Relaxed structures: MnFeCo3Pd3

Shear strain was applied to MnFeCo3Pd3 between [100] and [001]. The strain is the decrease of the right angle between them, in hundredths of a radian. Indices refer to the conventional cell of the ordered crystal (Pmmm). On the tetragonal axes of the simpler crystal in which Co and Pd aren't told apart, [001] is of the type <001> and [100] is of the type <100>. Only the atoms relaxed in the strained cells.

MnFeCo3Pd3 (Pmmm), +1.5% shear strain between [100] and [001], spin-polarized, relaxed in LDA (GPAW):
{"group": "P2/m", "cell": {"a": 3.612, "b": 3.643, "c": 7.257, "beta": 90.86}, "sites": [["Co", "1e", 0.5, 0.5, 0], ["Co", "2n", 0.0004, 0.5, 0.235], ["Fe", "1c", 0, 0, 0.5], ["Mn", "1a", 0, 0, 0], ["Pd", "1h", 0.5, 0.5, 0.5], ["Pd", "2m", 0.499, 0, 0.7579]]}

MnFeCo3Pd3 (Pmmm), +3% shear strain between [100] and [001], spin-polarized, relaxed in LDA (GPAW):
{"group": "P2/m", "cell": {"a": 3.612, "b": 3.643, "c": 7.257, "beta": 91.72}, "sites": [["Co", "1e", 0.5, 0.5, 0], ["Co", "2n", 0.0009, 0.5, 0.2348], ["Fe", "1c", 0, 0, 0.5], ["Mn", "1a", 0, 0, 0], ["Pd", "1h", 0.5, 0.5, 0.5], ["Pd", "2m", 0.4979, 0, 0.7579]]}

MnFeCo3Pd3 (Pmmm), +4.5% shear strain between [100] and [001], spin-polarized, relaxed in LDA (GPAW):
{"group": "P2/m", "cell": {"a": 3.613, "b": 3.643, "c": 7.258, "beta": 92.58}, "sites": [["Co", "1e", 0.5, 0.5, 0], ["Co", "2n", 0.0015, 0.5, 0.2346], ["Fe", "1c", 0, 0, 0.5], ["Mn", "1a", 0, 0, 0], ["Pd", "1h", 0.5, 0.5, 0.5], ["Pd", "2m", 0.4968, 0, 0.758]]}
